Relaxed structures: BaCa4Te5

In BaCa4Te5, a fraction x of the Te atoms was replaced by Se. Every composition used one cell of 10 atoms with 5 of these sites, and the atoms and the lattice relaxed.

BaCa4Te5 (C2/m), relaxed in HSE06:
{"group": "C2/m", "cell": {"a": 15.281, "b": 4.602, "c": 11.309, "beta": 119.49}, "sites": [["Ba", "2a", 0, 0, 0], ["Ca", "4i", 0.0965, 0.5, 0.3997], ["Ca", "4i", 0.2014, 0, 0.7929], ["Te", "2c", 0, 0, 0.5], ["Te", "4i", 0.1094, 0.5, 0.891], ["Te", "4i", 0.2055, 0, 0.3138]]}

BaCa4Te3Se2 (Cm), relaxed in PBEsol:
{"group": "Cm", "cell": {"a": 14.722, "b": 4.411, "c": 10.872, "beta": 119.44}, "sites": [["Ba", "2a", 0.0097, 0, 0.0018], ["Ca", "2a", 0.1033, 0.5, 0.3939], ["Ca", "2a", 0.1957, 0, 0.8008], ["Ca", "2a", 0.2905, 0.5, 0.2061], ["Ca", "2a", 0.4017, 0, 0.598], ["Se", "2a", 0.1079, 0.5, 0.8916], ["Se", "2a", 0.2067, 0, 0.3129], ["Te", "2a", 0.0004, 0, 0.4968], ["Te", "2a", 0.2942, 0.5, 0.6897], ["Te", "2a", 0.3899, 0, 0.1084]]}

BaCa4Te3Se2 (Cm), relaxed in r2SCAN:
{"group": "Cm", "cell": {"a": 14.926, "b": 4.471, "c": 11.025, "beta": 119.41}, "sites": [["Ba", "2a", 0.0097, 0, 0.0014], ["Ca", "2a", 0.1033, 0.5, 0.3945], ["Ca", "2a", 0.1956, 0, 0.8013], ["Ca", "2a", 0.2913, 0.5, 0.2063], ["Ca", "2a", 0.4007, 0, 0.5967], ["Se", "2a", 0.1083, 0.5, 0.8919], ["Se", "2a", 0.2064, 0, 0.3121], ["Te", "2a", 0.0003, 0, 0.4977], ["Te", "2a", 0.2941, 0.5, 0.6894], ["Te", "2a", 0.3903, 0, 0.1088]]}

BaCa4Te2Se3 (Cm), relaxed in PBEsol:
{"group": "Cm", "cell": {"a": 14.485, "b": 4.351, "c": 10.778, "beta": 119.37}, "sites": [["Ba", "2a", 0.0115, 0, 0.0027], ["Ca", "2a", 0.0956, 0.5, 0.3991], ["Ca", "2a", 0.1911, 0, 0.7886], ["Ca", "2a", 0.2977, 0.5, 0.2219], ["Ca", "2a", 0.4087, 0, 0.5943], ["Se", "2a", 0.1064, 0.5, 0.8846], ["Se", "2a", 0.2061, 0, 0.3177], ["Se", "2a", 0.4999, 0.5, 0.4974], ["Te", "2a", 0.2961, 0.5, 0.6865], ["Te", "2a", 0.3868, 0, 0.1072]]}

BaCa4Te2Se3 (Cm), relaxed in r2SCAN:
{"group": "Cm", "cell": {"a": 14.674, "b": 4.407, "c": 10.933, "beta": 119.33}, "sites": [["Ba", "2a", 0.0113, 0, 0.0021], ["Ca", "2a", 0.0961, 0.5, 0.3999], ["Ca", "2a", 0.1907, 0, 0.7891], ["Ca", "2a", 0.2993, 0.5, 0.2232], ["Ca", "2a", 0.4079, 0, 0.5936], ["Se", "2a", 0.1052, 0.5, 0.8826], ["Se", "2a", 0.2064, 0, 0.3166], ["Se", "2a", 0.4999, 0.5, 0.498], ["Te", "2a", 0.2956, 0.5, 0.6864], ["Te", "2a", 0.3876, 0, 0.1085]]}

BaCa4TeSe4 (C2/m), relaxed in PBEsol:
{"group": "C2/m", "cell": {"a": 14.321, "b": 4.301, "c": 10.567, "beta": 119.47}, "sites": [["Ba", "2a", 0, 0, 0], ["Ca", "4i", 0.1047, 0.5, 0.3965], ["Ca", "4i", 0.2049, 0, 0.8035], ["Se", "4i", 0.1086, 0.5, 0.8919], ["Se", "4i", 0.2069, 0, 0.3105], ["Te", "2c", 0, 0, 0.5]]}

BaCa4TeSe4 (C2/m), relaxed in r2SCAN:
{"group": "C2/m", "cell": {"a": 14.506, "b": 4.355, "c": 10.702, "beta": 119.45}, "sites": [["Ba", "2a", 0, 0, 0], ["Ca", "4i", 0.105, 0.5, 0.3973], ["Ca", "4i", 0.2045, 0, 0.8035], ["Se", "4i", 0.1089, 0.5, 0.8923], ["Se", "4i", 0.2066, 0, 0.3105], ["Te", "2c", 0, 0, 0.5]]}

BaCa4Se5 (C2/m), relaxed in PBEsol:
{"group": "C2/m", "cell": {"a": 14.1, "b": 4.243, "c": 10.448, "beta": 119.48}, "sites": [["Ba", "2a", 0, 0, 0], ["Ca", "4i", 0.0972, 0.5, 0.4013], ["Ca", "4i", 0.2005, 0, 0.792], ["Se", "2c", 0, 0, 0.5], ["Se", "4i", 0.1097, 0.5, 0.8897], ["Se", "4i", 0.2058, 0, 0.3144]]}

BaCa4Se5 (C2/m), relaxed in r2SCAN:
{"group": "C2/m", "cell": {"a": 14.273, "b": 4.293, "c": 10.58, "beta": 119.47}, "sites": [["Ba", "2a", 0, 0, 0], ["Ca", "4i", 0.0977, 0.5, 0.402], ["Ca", "4i", 0.2, 0, 0.792], ["Se", "2c", 0, 0, 0.5], ["Se", "4i", 0.1094, 0.5, 0.8891], ["Se", "4i", 0.2059, 0, 0.3141]]}
